Computed properties of SrMg2Sn2 (I4/mmm)

This crystal was modelled from SrAg2Sn2 (I4/mmm) by replacing Ag by Mg.

How was it computed?
Our DFT code relaxed the cell in r2SCAN, with our DFT code's soft PAW datasets, plane waves to 500 eV, Gaussian smearing of 0.1 eV. A copy was also relaxed with PBEsol (our DFT code).

Computing times, on virtual CPUs of a shared AMD EPYC server
Method | k-points | One run
r2SCAN (our DFT code) | 8×8×8 | 40 s on 1 CPU
PBEsol (our DFT code) | 8×8×8 | 16 s on 1 CPU
r2SCAN+SOC (our DFT code) | 8×8×8 | 74 s on 1 CPU
TM (VASP) | 8×8×8 | not given
HSE06 (our DFT code) | 7×7×7 | 42 s on 6 CPUs
One run is the wall time to compute the 5-atom cell from scratch, at fixed geometry with those k-points, plus any analysis of its bands, orbitals and charges, which differs between methods.

The plasma energy is the unscreened one, from the bands' slopes on the Fermi surface, which was sampled on a fine grid of its own, and not on the k-mesh. It is not the plasmon's energy, which is shifted by transitions between bands. Among metals that have been measured, Drude fits to optical data mostly come within 10% of such values for simple and noble metals. They are up to about 40% lower for transition metals and their compounds, and lower still for strongly correlated ones. The mean over directions is a root mean square. The resistivity is only the part that phonons cause in a perfect, ordered crystal, by the Boltzmann equation with harmonic phonons and no thermal expansion. In tests, half of 74 compounds measured 1.1 to 2 times r2SCAN's value, or 1.2 to 2.1 times PBEsol's, in part from their defects. A quarter measured more, carbides often several times as much, and a few about a third less than was computed. The mean over directions is the inverse of the mean conductivity, and is near a polycrystal's value.

Where are the atoms?
data_SrMg2Sn2
_symmetry_space_group_name_H-M 'I4/mmm'
_symmetry_Int_Tables_number 139
_cell_length_a 4.769
_cell_length_b 4.769
_cell_length_c 12.382
_cell_angle_alpha 90
_cell_angle_beta 90
_cell_angle_gamma 90
loop_
_atom_site_label
_atom_site_fract_x
_atom_site_fract_y
_atom_site_fract_z
Sr1 0 0 0
Mg1 0 0.5 0.25
Sn1 0 0 0.3836

What does the calculation predict?
Method | Formation energy (eV/atom) | Volume per atom (Å³) | Resistivity from phonons at 300 K (mean over directions), in μΩ cm | Drude plasma energy (mean over directions), in eV
r2SCAN | −0.510 | 28.16 | 48.4 | 2.68
PBEsol | −0.469 | 27.56 | 56.4 | 3.18

It has no band gap in r2SCAN. It has none in HSE06 either.

What is known of its stability?
At 0 K, r2SCAN finds no imaginary vibration in a supercell of 135 atoms.